Relaxed structures: Ta7W5

In Ta7W5, one W atom in 10 (next to 7 Ta and 7 W) was replaced by Ti, Fe or Mo. All runs used one cell of 24 atoms, in which the atoms and the lattice relaxed.

Ta7W5 (Cmmm), relaxed in r2SCAN+SOC:
{"group": "Cmmm", "cell": {"a": 6.485, "b": 19.551, "c": 3.221}, "sites": [["Ta", "2a", 0, 0, 0], ["Ta", "4i", 0, 0.1692, 0], ["Ta", "8q", 0.2415, 0.4161, 0.5], ["W", "2b", 0, 0.5, 0], ["W", "4f", 0.25, 0.25, 0.5], ["W", "4i", 0, 0.3299, 0]]}

Ta7W5 (Cmmm), relaxed in HSE06:
{"group": "Cmmm", "cell": {"a": 6.491, "b": 19.567, "c": 3.212}, "sites": [["Ta", "2a", 0, 0, 0], ["Ta", "4i", 0, 0.1692, 0], ["Ta", "8q", 0.2404, 0.4162, 0.5], ["W", "2b", 0, 0.5, 0], ["W", "4f", 0.25, 0.25, 0.5], ["W", "4i", 0, 0.3294, 0]]}

Ti substituting for W (next to 7 Ta and 7 W) in Ta7W5 (Cmmm), 1 in 10, relaxed in r2SCAN:
24
Lattice="0 0 -6.4497 -6.4953 0 0 -3.2477 9.7731 0" pbc="T T T"
Ta -4.817 1.637 -4.842
Ta -1.678 1.637 -4.842
W -4.857 4.873 -4.824
W -1.638 4.873 -4.824
Ta -8.066 8.15 -4.825
Ta -4.924 8.15 -4.825
Ta -6.495 0.025 -3.225
W -3.248 0.005 -3.225
Ta -6.495 3.304 -3.225
W -3.248 3.329 -3.225
W -6.495 6.446 -3.225
Ta -3.248 6.477 -3.225
Ta -4.817 1.637 -1.608
Ta -1.678 1.637 -1.608
W -4.857 4.873 -1.626
W -1.638 4.873 -1.626
Ta -8.066 8.15 -1.624
Ta -4.924 8.15 -1.624
Ta -6.495 0.003 0
Ta -6.495 3.34 0
W -3.248 3.317 0
Ti -6.495 6.404 0
Ta -3.248 6.461 0
W -6.495 9.752 0

Ti substituting for W (next to 7 Ta and 7 W) in Ta7W5 (Cmmm), 1 in 10, relaxed in PBEsol:
24
Lattice="0 0 -6.4091 -6.4599 0 0 -3.23 9.7011 0" pbc="T T T"
Ta -4.797 1.626 -4.81
Ta -1.663 1.626 -4.81
W -4.834 4.84 -4.796
W -1.626 4.84 -4.796
Ta -8.029 8.085 -4.798
Ta -4.891 8.085 -4.798
Ta -6.46 0.017 -3.205
W -3.23 0.003 -3.205
Ta -6.46 3.277 -3.205
W -3.23 3.299 -3.205
W -6.46 6.407 -3.205
Ta -3.23 6.432 -3.205
Ta -4.797 1.626 -1.599
Ta -1.663 1.626 -1.599
W -4.834 4.84 -1.613
W -1.626 4.84 -1.613
Ta -8.029 8.085 -1.611
Ta -4.891 8.085 -1.611
Ta -6.46 0.004 0
Ta -6.46 3.306 0
W -3.23 3.287 0
Ti -6.46 6.371 0
Ta -3.23 6.418 0
W -6.46 9.684 0

Ti substituting for W (next to 7 Ta and 7 W) in Ta7W5 (Cmmm), 1 in 10, relaxed in r2SCAN+SOC:
24
Lattice="0 0 -6.4506 -6.4975 0 0 -3.2487 9.7722 0" pbc="T T T"
Ta -4.818 1.638 -4.842
Ta -1.679 1.638 -4.842
W -4.859 4.872 -4.824
W -1.639 4.872 -4.824
Ta -8.068 8.149 -4.826
Ta -4.927 8.149 -4.826
Ta -6.498 0.024 -3.225
W -3.249 0.005 -3.225
Ta -6.497 3.303 -3.225
W -3.249 3.33 -3.225
W -6.497 6.443 -3.225
Ta -3.249 6.476 -3.225
Ta -4.818 1.638 -1.608
Ta -1.679 1.638 -1.608
W -4.859 4.872 -1.626
W -1.639 4.872 -1.626
Ta -8.068 8.149 -1.624
Ta -4.927 8.149 -1.624
Ta -6.497 0.002 0
Ta -6.498 3.339 0
W -3.249 3.319 0
Ti -6.497 6.405 0
Ta -3.249 6.46 0
W -6.497 9.754 0

Ti substituting for W (next to 7 Ta and 7 W) in Ta7W5 (Cmmm), 1 in 10, relaxed in HSE06:
24
Lattice="0 0 -6.4364 -6.5006 0 0 -3.2503 9.7876 0" pbc="T T T"
Ta -4.812 1.638 -4.833
Ta -1.688 1.638 -4.833
W -4.859 4.878 -4.812
W -1.642 4.878 -4.812
Ta -8.063 8.167 -4.813
Ta -4.939 8.167 -4.813
Ta -6.501 0.034 -3.218
W -3.25 0.003 -3.218
Ta -6.501 3.312 -3.218
W -3.25 3.341 -3.218
W -6.501 6.444 -3.218
Ta -3.25 6.483 -3.218
Ta -4.812 1.638 -1.603
Ta -1.688 1.638 -1.603
W -4.859 4.878 -1.624
W -1.642 4.878 -1.624
Ta -8.063 8.167 -1.623
Ta -4.939 8.167 -1.623
Ta -6.501 0.005 0
W -3.25 3.331 0
Ta -6.501 3.361 0
Ti -6.501 6.391 0
Ta -3.25 6.464 0
W -6.501 9.763 0

Fe substituting for W (next to 7 Ta and 7 W) in Ta7W5 (Cmmm), 1 in 10, relaxed in r2SCAN:
24
Lattice="0 0 -6.4203 -6.4732 0 0 -3.2366 9.7043 0" pbc="T T T"
Ta -4.804 1.63 -4.817
Ta -1.669 1.63 -4.817
W -8.087 4.869 -4.821
W -4.86 4.869 -4.821
Ta -8.022 8.052 -4.832
Ta -4.924 8.052 -4.832
Ta -6.473 3.293 -3.21
W -3.237 3.286 -3.21
W -6.473 6.398 -3.21
Ta -3.237 6.421 -3.21
W -6.473 9.68 -3.21
Ta -3.237 9.688 -3.21
Ta -4.804 1.63 -1.603
Ta -1.669 1.63 -1.603
W -8.087 4.869 -1.599
W -4.86 4.869 -1.599
Ta -8.022 8.052 -1.588
Ta -4.924 8.052 -1.588
W -3.237 0.001 0
Ta -6.473 3.329 0
W -3.237 3.311 0
Ta -3.237 6.413 0
Fe -6.473 6.451 0
Ta -3.237 9.682 0

Fe substituting for W (next to 7 Ta and 7 W) in Ta7W5 (Cmmm), 1 in 10, relaxed in PBEsol:
24
Lattice="0 0 -6.386 -6.4326 0 0 -3.2163 9.6409 0" pbc="T T T"
Ta -4.781 1.62 -4.791
Ta -1.652 1.62 -4.791
W -8.036 4.837 -4.795
W -4.829 4.837 -4.795
Ta -7.979 7.999 -4.805
Ta -4.886 7.999 -4.805
Ta -6.433 3.268 -3.193
W -3.216 3.259 -3.193
W -6.433 6.364 -3.193
Ta -3.216 6.384 -3.193
W -6.433 9.618 -3.193
Ta -3.216 9.624 -3.193
Ta -4.781 1.62 -1.595
Ta -1.652 1.62 -1.595
W -8.036 4.837 -1.591
W -4.829 4.837 -1.591
Ta -7.979 7.999 -1.581
Ta -4.886 7.999 -1.581
W -3.216 -0.001 0
Ta -6.433 3.3 0
W -3.216 3.282 0
Fe -6.433 6.408 0
Ta -3.216 6.377 0
Ta -3.216 9.622 0

Fe substituting for W (next to 7 Ta and 7 W) in Ta7W5 (Cmmm), 1 in 10, relaxed in r2SCAN+SOC:
24
Lattice="0 0 -6.419 -6.4749 0 0 -3.2375 9.706 0" pbc="T T T"
Ta -4.806 1.631 -4.816
Ta -1.669 1.631 -4.816
W -8.088 4.87 -4.82
W -4.862 4.87 -4.82
Ta -8.023 8.052 -4.833
Ta -4.927 8.052 -4.833
Ta -6.475 3.292 -3.21
W -3.237 3.291 -3.21
W -6.475 6.399 -3.21
Ta -3.237 6.422 -3.21
W -6.475 9.683 -3.21
Ta -3.237 9.687 -3.21
Ta -4.806 1.631 -1.603
Ta -1.669 1.631 -1.603
W -8.088 4.87 -1.599
W -4.862 4.87 -1.599
Ta -8.023 8.052 -1.586
Ta -4.927 8.052 -1.586
W -3.237 0.004 0
Ta -6.475 3.325 0
W -3.237 3.313 0
Ta -3.237 6.414 0
Fe -6.475 6.456 0
Ta -3.237 9.683 0

Fe substituting for W (next to 7 Ta and 7 W) in Ta7W5 (Cmmm), 1 in 10, relaxed in HSE06:
24
Lattice="0 0 -6.4125 -6.486 0 0 -3.243 9.6969 0" pbc="T T T"
Ta -4.806 1.629 -4.812
Ta -1.68 1.629 -4.812
W -8.102 4.866 -4.816
W -4.87 4.866 -4.816
Ta -8.027 8.045 -4.83
Ta -4.945 8.045 -4.83
Ta -6.486 3.289 -3.206
W -3.243 3.29 -3.206
W -6.486 6.38 -3.206
Ta -3.243 6.412 -3.206
W -6.486 9.67 -3.206
Ta -3.243 9.686 -3.206
Ta -4.806 1.629 -1.601
Ta -1.68 1.629 -1.601
W -8.102 4.866 -1.596
W -4.87 4.866 -1.596
Ta -8.027 8.045 -1.583
Ta -4.945 8.045 -1.583
W -3.243 0.005 0
Ta -6.486 3.33 0
W -3.243 3.317 0
Fe -6.486 6.447 0
Ta -3.243 6.403 0
Ta -3.243 9.673 0

Mo substituting for W (next to 7 Ta and 7 W) in Ta7W5 (Cmmm), 1 in 10, relaxed in r2SCAN:
24
Lattice="0 0 -6.4437 -6.479 0 0 -3.2395 9.7729 0" pbc="T T T"
Ta -4.806 1.639 -4.832
Ta -1.673 1.639 -4.832
W -8.098 4.888 -4.834
W -4.86 4.888 -4.834
Ta -8.043 8.131 -4.835
Ta -4.915 8.131 -4.835
Ta -6.479 3.308 -3.222
W -3.239 3.324 -3.222
W -6.479 6.448 -3.222
Ta -3.239 6.466 -3.222
W -6.479 9.77 -3.222
Ta -3.239 9.768 -3.222
Ta -4.806 1.639 -1.612
Ta -1.673 1.639 -1.612
W -8.098 4.888 -1.61
W -4.86 4.888 -1.61
Ta -8.043 8.131 -1.609
Ta -4.915 8.131 -1.609
W -3.239 0.007 0
Ta -6.479 3.304 0
W -3.239 3.326 0
Mo -6.479 6.459 0
Ta -3.239 6.465 0
Ta -3.239 9.769 0

Mo substituting for W (next to 7 Ta and 7 W) in Ta7W5 (Cmmm), 1 in 10, relaxed in PBEsol:
24
Lattice="0 0 -6.4053 -6.4448 0 0 -3.2224 9.7041 0" pbc="T T T"
Ta -4.787 1.629 -4.803
Ta -1.658 1.629 -4.803
W -8.055 4.854 -4.805
W -4.835 4.854 -4.805
Ta -8.006 8.073 -4.806
Ta -4.883 8.073 -4.806
Ta -6.445 3.282 -3.203
W -3.222 3.292 -3.203
W -6.445 6.41 -3.203
Ta -3.222 6.423 -3.203
W -6.445 9.702 -3.203
Ta -3.222 9.7 -3.203
Ta -4.787 1.629 -1.602
Ta -1.658 1.629 -1.602
W -8.055 4.854 -1.6
W -4.835 4.854 -1.6
Ta -8.006 8.073 -1.599
Ta -4.883 8.073 -1.599
W -3.222 0.006 0
Ta -6.445 3.279 0
W -3.222 3.294 0
Mo -6.445 6.421 0
Ta -3.222 6.422 0
Ta -3.222 9.7 0

Mo substituting for W (next to 7 Ta and 7 W) in Ta7W5 (Cmmm), 1 in 10, relaxed in r2SCAN+SOC:
24
Lattice="0 0 -6.4425 -6.4854 0 0 -3.2427 9.7684 0" pbc="T T T"
Ta -4.81 1.639 -4.831
Ta -1.676 1.639 -4.831
W -8.105 4.886 -4.833
W -4.865 4.886 -4.833
Ta -8.049 8.127 -4.835
Ta -4.922 8.127 -4.835
Ta -6.485 3.307 -3.221
W -3.243 3.324 -3.221
W -6.485 6.443 -3.221
Ta -3.243 6.462 -3.221
W -6.485 9.766 -3.221
Ta -3.243 9.763 -3.221
Ta -4.81 1.639 -1.612
Ta -1.676 1.639 -1.612
W -8.105 4.886 -1.609
W -4.865 4.886 -1.609
Ta -8.049 8.127 -1.608
Ta -4.922 8.127 -1.608
W -3.243 0.009 0
Ta -6.485 3.302 0
W -3.243 3.326 0
Mo -6.485 6.456 0
Ta -3.243 6.461 0
Ta -3.243 9.764 0

Mo substituting for W (next to 7 Ta and 7 W) in Ta7W5 (Cmmm), 1 in 10, relaxed in HSE06:
24
Lattice="0 0 -6.4268 -6.4883 0 0 -3.2441 9.7738 0" pbc="T T T"
Ta -4.805 1.638 -4.819
Ta -1.684 1.638 -4.819
W -8.108 4.89 -4.822
W -4.869 4.89 -4.822
Ta -8.044 8.133 -4.824
Ta -4.932 8.133 -4.824
Ta -6.488 3.31 -3.213
W -3.244 3.334 -3.213
W -6.488 6.438 -3.213
Ta -3.244 6.465 -3.213
W -6.488 9.77 -3.213
Ta -3.244 9.767 -3.213
Ta -4.805 1.638 -1.608
Ta -1.684 1.638 -1.608
W -8.108 4.89 -1.605
W -4.869 4.89 -1.605
Ta -8.044 8.133 -1.603
Ta -4.932 8.133 -1.603
W -3.244 0.009 0
Ta -6.488 3.304 0
W -3.244 3.337 0
Mo -6.488 6.45 0
Ta -3.244 6.464 0
Ta -3.244 9.77 0
